Relaxed structures: PbSO3

In PbSO3, a fraction x of the Pb atoms was replaced by Ba. Every composition used one cell of 20 atoms with 4 of these sites, and the atoms and the lattice relaxed.

Ba3PbS4O12 (Pm), relaxed in PBEsol (Quantum ESPRESSO):
{"group": "Pm", "cell": {"a": 6.982, "b": 5.529, "c": 8.166, "beta": 90.48}, "sites": [["Ba", "1a", 0.6237, 0, 0.6918], ["Ba", "1a", 0.8816, 0, 0.1891], ["Ba", "1b", 0.3787, 0.5, 0.3092], ["O", "1a", 0.0155, 0, 0.6944], ["O", "1a", 0.4733, 0, 0.1898], ["O", "1b", 0.5126, 0.5, 0.8085], ["O", "1b", 0.9853, 0.5, 0.3116], ["O", "2c", 0.217, 0.2202, 0.055], ["O", "2c", 0.281, 0.2198, 0.5755], ["O", "2c", 0.7202, 0.2818, 0.4318], ["O", "2c", 0.7769, 0.2819, 0.9357], ["Pb", "1b", 0.1418, 0.5, 0.8075], ["S", "1a", 0.1475, 0, 0.548], ["S", "1a", 0.3511, 0, 0.0337], ["S", "1b", 0.6453, 0.5, 0.9605], ["S", "1b", 0.8534, 0.5, 0.4602]]}
